Relaxed structures: Ga3AlP3As

Films of Ga3AlP3As with (11-20) faces were cut to different thicknesses. Each has the bulk's composition, and bare surfaces. Indices refer to the conventional cell of the ordered crystal (R3m). The in-plane lattice was held at the bulk's, and all atoms relaxed.

The (11-20) surface of Ga3AlP3As (R3m), 3.9 Å film, relaxed in PBEsol (VASP):
16
Lattice="12.9005 0 0 -1.1715 6.6308 0 0 0 14.9438" pbc="T T F"
As 3.026 6.401 6.142
P 0.656 1.501 6.337
P 10.062 3.101 6.338
P 6.566 4.698 6.339
Al 2.813 1.456 7.236
Ga 12.206 3.172 7.223
Ga 8.713 4.772 7.218
Ga 5.221 6.395 7.181
Ga 9.298 1.456 7.725
Al 2.228 4.772 7.708
Ga 11.62 6.488 7.721
Ga 5.807 3.08 7.763
P 7.152 1.383 8.605
P 0.07 4.816 8.607
P 9.476 6.416 8.606
As 3.612 3.086 8.802

The (11-20) surface of Ga3AlP3As (R3m), 5.8 Å film, relaxed in PBEsol (VASP):
24
Lattice="12.9005 0 0 -1.1715 6.6308 0 0 0 16.8876" pbc="T T F"
As 2.933 6.166 6.178
P 0.523 1.235 6.316
P 9.961 2.901 6.321
P 6.496 4.561 6.315
Al 2.786 1.463 6.825
Ga 12.203 3.129 6.876
Ga 8.734 4.794 6.878
Ga 5.243 6.445 6.865
Ga 0.08 0.201 8.444
P 7.149 1.417 8.444
Ga 9.494 1.859 8.444
As 3.609 3.092 8.444
Ga 6.046 3.537 8.444
P 0.057 4.736 8.444
Al 2.398 5.236 8.444
P 9.469 6.394 8.444
Ga 12.203 3.129 10.011
Ga 8.734 4.794 10.01
Ga 5.243 6.445 10.023
Al 2.786 1.463 10.062
P 0.523 1.235 10.571
P 9.961 2.901 10.567
P 6.496 4.561 10.573
As 2.933 6.166 10.709

The (11-20) surface of Ga3AlP3As (R3m), 7.8 Å film, relaxed in PBEsol (VASP):
32
Lattice="12.9005 0 0 -1.1715 6.6308 0 0 0 18.8314" pbc="T T F"
As 2.946 6.181 6.1
P 0.513 1.231 6.325
P 9.957 2.901 6.32
P 6.497 4.556 6.332
Al 2.764 1.392 6.919
Ga 12.173 3.085 6.98
Ga 8.714 4.747 6.997
Ga 5.212 6.394 6.96
Al 2.359 5.131 8.25
Ga 9.451 1.772 8.338
Ga 0.043 0.122 8.358
Ga 5.992 3.44 8.352
P 7.125 1.357 8.486
As 3.573 3.024 8.501
P 0.035 4.686 8.481
P 9.444 6.341 8.515
P 10.03 3.026 10.317
P 6.539 4.673 10.345
As 2.987 6.34 10.33
P 0.621 1.371 10.35
Ga 6.578 0.125 10.479
Ga -0.543 3.438 10.473
Ga 8.865 5.088 10.494
Al 2.945 1.815 10.582
Ga 9.299 1.431 11.834
Ga 5.797 3.079 11.871
Al 2.178 4.707 11.912
Ga 11.587 6.4 11.852
P 7.082 1.241 12.5
P -0.073 4.546 12.506
P 9.371 6.217 12.511
As 3.532 2.866 12.732

The (11-20) surface of Ga3AlP3As (R3m), 9.7 Å film, relaxed in PBEsol (VASP):
40
Lattice="12.9005 0 0 -1.1715 6.6308 0 0 0 20.7753" pbc="T T F"
As 2.934 6.133 6.119
P 0.486 1.189 6.339
P 6.484 4.529 6.347
P 9.935 2.862 6.353
Al 2.749 1.362 6.861
Ga 12.157 3.051 6.973
Ga 8.701 4.724 6.983
Ga 5.204 6.373 6.951
Al 2.351 5.112 8.294
Ga 0.033 0.111 8.402
Ga 9.451 1.768 8.405
As 3.58 3.015 8.392
Ga 5.995 3.435 8.393
P 7.123 1.354 8.463
P 0.024 4.675 8.454
P 9.44 6.335 8.477
Ga 6.549 0.091 10.388
P 0.585 1.319 10.388
Al 2.916 1.766 10.388
P 10.007 2.98 10.388
Ga -0.554 3.407 10.388
P 6.522 4.633 10.388
Ga 8.852 5.06 10.388
As 2.956 6.275 10.388
P 7.123 1.354 12.312
P 0.024 4.675 12.321
P 9.44 6.335 12.298
Ga 0.033 0.111 12.373
Ga 9.451 1.768 12.371
As 3.58 3.015 12.384
Ga 5.995 3.435 12.382
Al 2.351 5.112 12.481
Ga 12.157 3.051 13.803
Ga 8.701 4.724 13.793
Ga 5.204 6.373 13.824
Al 2.749 1.362 13.915
P 0.486 1.189 14.437
P 9.935 2.862 14.422
P 6.484 4.529 14.428
As 2.934 6.133 14.656
